Relaxed structures: TiGeSi

One point defect at a time was put into TiGeSi: Ti vacancy (next to 4 Ge and 6 Si); Ti vacancy (next to 6 Ge and 4 Si). The perfect cell has 36 atoms. Its lattice was held, and the atoms relaxed.

A neutral Ti vacancy (next to 4 Ge and 6 Si) in TiGeSi (F222), 36-atom cell, relaxed in PBEsol (GPAW):
{"group": "C222", "cell": {"a": 8.632, "b": 14.644, "c": 8.356}, "sites": [["Ge", "4k", 0.25, 0.25, 0.0852], ["Ge", "4k", 0.25, 0.25, 0.4202], ["Ge", "8l", 0.2371, 0.4216, 0.5782], ["Ge", "8l", 0.2494, 0.0835, 0.9118], ["Si", "4i", 0, 0, 0.3392], ["Si", "4j", 0, 0.5, 0.1599], ["Si", "8l", 0.0008, 0.1662, 0.8305], ["Si", "8l", 0.0019, 0.3314, 0.3304], ["Ti", "2a", 0, 0, 0], ["Ti", "4g", 0, 0.3329, 0], ["Ti", "4h", 0, 0.1656, 0.5], ["Ti", "4k", 0.25, 0.25, 0.7472], ["Ti", "8l", 0.2483, 0.0834, 0.2459]]}

A neutral Ti vacancy (next to 6 Ge and 4 Si) in TiGeSi (F222), 36-atom cell, relaxed in PBEsol (GPAW):
{"group": "C222", "cell": {"a": 8.632, "b": 14.644, "c": 8.356}, "sites": [["Ge", "4i", 0, 0, 0.3344], ["Ge", "4j", 0, 0.5, 0.1649], ["Ge", "8l", 0.0005, 0.1654, 0.8359], ["Ge", "8l", 0.0013, 0.3327, 0.3325], ["Si", "4k", 0.25, 0.25, 0.5837], ["Si", "4k", 0.25, 0.25, 0.9174], ["Si", "8l", 0.2446, 0.0772, 0.0759], ["Si", "8l", 0.2495, 0.0833, 0.4138], ["Ti", "2c", 0, 0.5, 0.5], ["Ti", "4g", 0, 0.3336, 0], ["Ti", "4h", 0, 0.1674, 0.5], ["Ti", "4k", 0.25, 0.25, 0.2454], ["Ti", "8l", 0.2482, 0.4165, 0.7459]]}
